Relaxed structures: TiO2

Films of TiO2 with (010) faces were cut to different thicknesses. Each has the bulk's composition, and bare surfaces. The in-plane lattice was held at the bulk's, and all atoms relaxed.

TiO2 (Pnma), relaxed in LDA (Quantum ESPRESSO):
{"group": "Pnma", "cell": {"a": 5.859, "b": 3.68, "c": 8.974}, "sites": [["O", "4c", 0.0468, 0.25, 0.419], ["O", "4c", 0.2455, 0.25, 0.7387], ["Ti", "4c", 0.0092, 0.75, 0.3649]]}

The (010) surface of TiO2 (Pnma), 3.7 Å film, relaxed in LDA (Quantum ESPRESSO):
12
Lattice="8.9735 0 0 0 5.8427 0 0 0 14.8431" pbc="T T F"
O 4.463 0.005 6.199
O 0.024 2.927 6.199
Ti 3.198 0.344 7.447
O 7.095 0.873 7.378
Ti 7.684 2.577 7.396
Ti 1.289 3.266 7.447
O 6.365 3.794 7.378
Ti 5.776 5.498 7.396
O 2.609 2.049 7.465
O 1.878 4.97 7.465
O 8.95 2.916 8.644
O 4.51 5.838 8.644

The (010) surface of TiO2 (Pnma), 5.5 Å film, relaxed in LDA (Quantum ESPRESSO):
18
Lattice="8.9735 0 0 0 5.8427 0 0 0 16.6863" pbc="T T F"
O 6.513 1.67 5.885
O 6.947 4.591 5.885
Ti 6.126 0.125 6.703
Ti 7.335 3.046 6.703
O 0.134 2.789 6.903
O 4.353 5.71 6.903
O 6.863 0.329 8.343
O 2.125 1.14 8.343
Ti 1.213 2.686 8.343
O 6.597 3.251 8.343
O 2.362 4.062 8.343
Ti 3.274 5.607 8.343
O 0.134 2.789 9.784
O 4.353 5.71 9.784
Ti 6.126 0.125 9.983
Ti 7.335 3.046 9.983
O 6.513 1.67 10.801
O 6.947 4.591 10.801

The (010) surface of TiO2 (Pnma), 7.4 Å film, relaxed in LDA (Quantum ESPRESSO):
24
Lattice="8.9735 0 0 0 5.8427 0 0 0 18.5294" pbc="T T F"
O 6.765 1.403 6.273
O 6.695 4.325 6.273
O 4.023 0.01 6.4
O 0.464 2.931 6.4
Ti 7.675 2.887 6.723
Ti 5.785 5.808 6.723
Ti 3.3 0.005 8.099
O 2.236 1.464 8.086
Ti 1.187 2.926 8.099
O 2.251 4.386 8.086
O 8.104 2.889 8.475
O 5.356 5.81 8.475
O 3.617 0.033 10.054
O 0.87 2.954 10.054
O 6.723 1.457 10.444
Ti 7.787 2.917 10.43
O 6.738 4.379 10.444
Ti 5.674 5.838 10.43
Ti 3.189 0.034 11.807
Ti 1.298 2.956 11.807
O 8.509 2.912 12.13
O 4.951 5.833 12.13
O 2.279 1.518 12.257
O 2.208 4.439 12.257

The (010) surface of TiO2 (Pnma), 9.2 Å film, relaxed in LDA (Quantum ESPRESSO):
30
Lattice="8.9735 0 0 0 5.8427 0 0 0 20.3725" pbc="T T F"
O 6.768 1.367 6.198
O 6.693 4.289 6.198
O 3.939 0.026 6.459
O 0.547 2.947 6.459
Ti 7.729 2.857 6.598
Ti 5.731 5.778 6.598
Ti 1.176 2.918 8.24
Ti 3.311 5.84 8.24
O 2.216 1.453 8.255
O 2.271 4.374 8.255
O 8.073 2.8 8.365
O 5.387 5.721 8.365
O 3.803 0.107 10.186
Ti 5.74 0.206 10.186
O 6.381 1.852 10.186
O 0.684 3.028 10.186
Ti 7.72 3.128 10.186
O 7.079 4.773 10.186
O 8.073 2.8 12.008
O 5.387 5.721 12.008
O 2.216 1.453 12.117
Ti 1.176 2.918 12.133
O 2.271 4.374 12.117
Ti 3.311 5.84 12.133
Ti 7.729 2.857 13.775
Ti 5.731 5.778 13.775
O 3.939 0.026 13.914
O 0.547 2.947 13.914
O 6.768 1.367 14.175
O 6.693 4.289 14.175
